Computed properties of YSc2AlC (P4/mmm)

The starting structure is a calculated one from the Alexandria database (agm001610856).

Our DFT code relaxed the cell in r2SCAN, with our DFT code's soft PAW datasets, plane waves to 500 eV, Gaussian smearing of 0.1 eV. That geometry also served for RPA@r2SCAN (VASP). A copy was also relaxed with the hybrid HSE06 (our DFT code) and PBEsol (our DFT code).

Computing times, on virtual CPUs of a shared AMD EPYC server
Method | k-points | One run
r2SCAN (our DFT code) | 9×9×8 | 37 s on 1 CPU
r2SCAN (VASP) | 9×9×8 | not given
PBEsol (our DFT code) | 9×9×8 | 25 s on 1 CPU
LAK (VASP) | 9×9×8 | not given
r2SCAN-L (VASP) | 9×9×8 | not given
HSE06 (our DFT code) | 7×7×7 | 54 s on 2 CPUs
RPA@r2SCAN (VASP) | n/a | not given
One run is the wall time to compute the 5-atom cell from scratch, at fixed geometry with those k-points, plus any analysis of its bands, orbitals and charges, which differs between methods. The RPA's time for a cell covers about twenty starts of its program, on the primitive cell and several k-meshes, which count as one run.

The formation energy's elemental references include diamond-cubic C. The RPA's numerical error is about 5 meV per atom in a crystal with a clear gap and 15 in one without, or at times three times that, so it doesn't resolve smaller differences. HSE06 tends to make a metal's bands too wide and its moments too large, so a GGA is often nearer to measurement. The density of states is a broadened average over interpolated bands, and can be 20% or more from the value at the Fermi level itself.

Tetragonal, P4/mmm (No. 123), with a = 4.542 Å, c = 4.837 Å
C 1b (0, 0, 1/2)
Al 1c (1/2, 1/2, 0)
Sc 2e (0, 1/2, 1/2)
Y 1a (0, 0, 0)

Property | r2SCAN | HSE06 | PBEsol | RPA@r2SCAN
Formation energy (eV/atom) | −0.662 | −0.660 | −0.549 | −0.620
Volume per atom (Å³) | 19.95 | 19.87 | 19.44 | n/a
Bulk modulus (GPa) | 97 | 99 | 98 | n/a
Density of states at E_F (states/eV per atom) | 0.19 | 0.12 | 0.30 | n/a
Shear modulus (GPa) | 80 | 84 | 77 | n/a
Debye temperature from elasticity (K) | 569 | 581 | 557 | n/a
Highest phonon at Γ (cm⁻¹) | n/a | 469 | 450 | n/a

It has no band gap in r2SCAN, and the states at the Fermi level are mainly Sc d and Y d. It has none in HSE06 either.

At 0 K, PBEsol finds no imaginary vibration at the zone centre.